CoPt2Ni2Si4 (P3m1)

The starting structure is that of NiSi2 (Fm-3m), with 1/3 of the Ni replaced by Co and 1/3 of the Si replaced by Pt in one ordered arrangement.

GPAW relaxed the cell in PBE, with GPAW's PBE PAW data sets, plane waves to 650 eV, Gaussian smearing of 0.1 eV. A copy was also relaxed with the machine-learned potential SevenNet-0 and PBEsol (VASP).

Computing times, on virtual CPUs of a shared server
Method | k-points | One run
PBE (GPAW) | 10×10×4 | 2 min on 6 CPUs
PBEsol (VASP) | 10×10×4 | not given
r2SCAN (VASP) | 10×10×4 | not given
SevenNet-0 | n/a | under 1 s on 1 CPU
One run is the wall time to compute the 9-atom cell from scratch, at fixed geometry with those k-points, plus any analysis of its bands, orbitals and charges, which differs between methods.

The density of states is a broadened average over interpolated bands, and can be 20% or more from the value at the Fermi level itself. The properties listed below are for a state with no moment on Co or Ni. The k-mesh alone can make changes of about 3% in the density of states, so its trend here is hardly resolved.

data_CoPt2Ni2Si4
_symmetry_space_group_name_H-M 'P3m1'
_symmetry_Int_Tables_number 156
_cell_length_a 3.941
_cell_length_b 3.941
_cell_length_c 9.622
_cell_angle_alpha 90
_cell_angle_beta 90
_cell_angle_gamma 120
loop_
_atom_site_label
_atom_site_fract_x
_atom_site_fract_y
_atom_site_fract_z
Si1 0.6667 0.3333 0.9384
Si2 0 0 0.74
Si3 0.3333 0.6667 0.6077
Si4 0.6667 0.3333 0.3588
Co1 0 0 0.9691
Ni1 0.6667 0.3333 0.6759
Ni2 0.3333 0.6667 0.3785
Pt1 0 0 0.2487
Pt2 0.3333 0.6667 0.083

At 0 K, SevenNet-0 finds no imaginary vibration in a supercell of 36 atoms.

Method | Formation energy (eV/atom) | Volume per atom (Å³) | Bulk modulus (GPa) | Density of states at E_F (states/eV per atom)
PBE | −0.314 | 14.38 | n/a | 0.49
SevenNet-0 | −0.415 | 14.08 | 184 | n/a
PBEsol | −0.382 | 13.74 | n/a | 0.48

It has no band gap in PBE, and the states at the Fermi level are mainly Co d, Pt d and Ni d.